Relaxed structures: InCr3O4Cl4

In a sheet of InCr3O4Cl4, a fraction x of the Cr atoms was replaced by Fe. Every composition used one cell of 12 atoms with 3 of these sites, and the atoms and the in-plane lattice relaxed.

A sheet of InCr3O4Cl4, spin-polarized, relaxed in PBE:
12
Lattice="6.6529 0 0 0 3.9097 0 0 0 18.2946" pbc="T T F"
Cl 0 1.955 6.505
Cl 3.326 1.955 6.533
Cr 1.625 1.955 8.181
Cr 5.028 1.955 8.181
O 1.54 0 8.639
O 5.113 0 8.639
O 3.326 1.955 9.362
O 0 1.955 9.456
Cr 0 0 9.881
In 3.326 0 10.147
Cl 1.515 0 11.784
Cl 5.138 0 11.784

A sheet of InCr2FeO4Cl4, spin-polarized, not the ground state, relaxed in PBE:
12
Lattice="6.6754 0 0 0 3.9055 0 0 0 18.311" pbc="T T F"
Cl 0 1.953 6.515
Cl 3.338 1.953 6.526
Cr 1.654 1.953 8.176
Cr 5.022 1.953 8.176
O 1.612 0 8.631
O 5.064 0 8.631
O 0 1.953 9.413
O 3.338 1.953 9.371
Fe 0 0 9.906
In 3.338 0 10.178
Cl 1.539 0 11.841
Cl 5.136 0 11.841

A sheet of InCrFe2O4Cl4, spin-polarized, not the ground state, relaxed in PBE:
12
Lattice="6.8656 0 0 0 3.7336 0 0 0 18.2985" pbc="T T F"
Cl 0 1.867 6.392
Cl 3.433 1.867 6.388
Fe 1.692 1.867 8.028
Fe 5.174 1.867 8.028
O 1.474 0 8.697
O 5.392 0 8.697
O 3.433 1.867 9.278
O 0 1.867 9.828
Cr 0 0 9.972
In 3.433 0 10.185
Cl 1.592 0 11.82
Cl 5.274 0 11.82

A sheet of InFe3O4Cl4, spin-polarized, not the ground state, relaxed in PBE:
12
Lattice="6.8893 0 0 0 3.793 0 0 0 18.2896" pbc="T T F"
Cl 0 1.896 6.445
Cl 3.445 1.896 6.403
Fe 1.742 1.896 8.084
Fe 5.148 1.896 8.084
O 1.599 0 8.671
O 5.291 0 8.671
O 3.445 1.896 9.365
O 0 1.896 9.611
Fe 0 0 9.833
In 3.445 0 10.262
Cl 1.573 0 11.826
Cl 5.317 0 11.826
